Relaxed structures: NaSb

Films of NaSb with (001) faces were cut to different thicknesses. Each has the bulk's composition, and bare surfaces. The in-plane lattice was held at the bulk's, and all atoms relaxed.

NaSb (P21/c), relaxed in PBEsol (VASP):
{"group": "P2_1/c", "cell": {"a": 6.697, "b": 6.328, "c": 12.338, "beta": 117.32}, "sites": [["Na", "4e", 0.2295, 0.5954, 0.3258], ["Na", "4e", 0.2322, 0.1634, 0.5413], ["Sb", "4e", 0.2866, 0.6611, 0.6024], ["Sb", "4e", 0.3078, 0.0939, 0.2988]]}

The (001) surface of NaSb (P21/c), 5.5 Å film, relaxed in PBEsol (VASP):
8
Lattice="6.6988 0 0 0 6.3288 0 0 0 17.5774" pbc="T T F"
Na 1.124 2.208 6.809
Sb 1.427 5.369 7.185
Na 4.16 0.56 7.982
Sb 3.561 3.658 8.188
Sb 0.304 0.494 9.389
Na 6.403 3.724 9.595
Sb 2.438 2.204 10.393
Na 2.741 5.372 10.768

The (001) surface of NaSb (P21/c), 11.0 Å film, relaxed in PBEsol (VASP):
16
Lattice="6.6988 0 0 0 6.3288 0 0 0 23.0581" pbc="T T F"
Na 1.099 2.176 6.768
Sb 1.394 5.311 7.147
Na 4.134 0.492 8.026
Sb 3.543 3.654 8.136
Sb 0.351 0.502 9.336
Na 6.343 3.74 9.664
Sb 2.51 2.145 10.347
Na 2.577 5.259 11.042
Na 5.153 1.07 12.016
Sb 5.219 4.184 12.711
Na 1.386 2.589 13.395
Sb 0.679 5.827 13.722
Sb 4.186 2.675 14.922
Na 3.595 5.837 15.032
Sb 6.335 1.017 15.911
Na 6.63 4.153 16.29

The (001) surface of NaSb (P21/c), 16.4 Å film, relaxed in PBEsol (VASP):
24
Lattice="6.6988 0 0 0 6.3288 0 0 0 28.5388" pbc="T T F"
Na 1.043 2.196 6.752
Sb 1.332 5.333 7.136
Na 4.072 0.517 8.01
Sb 3.479 3.676 8.134
Sb 0.288 0.524 9.324
Na 6.298 3.754 9.644
Sb 2.451 2.159 10.344
Na 2.53 5.283 11.022
Na 5.104 1.077 12.015
Sb 5.18 4.222 12.672
Na 1.351 2.592 13.402
Sb 0.664 5.776 13.698
Sb 4.23 2.611 14.841
Na 3.544 5.757 15.136
Sb 6.414 1.058 15.866
Na 6.49 4.242 16.524
Na 2.364 2.119 17.517
Sb 2.444 5.323 18.195
Na 5.296 0.589 18.895
Sb 4.606 3.688 19.214
Sb 1.416 0.512 20.405
Na 0.823 3.681 20.529
Sb 3.563 2.168 21.403
Na 3.852 5.36 21.787
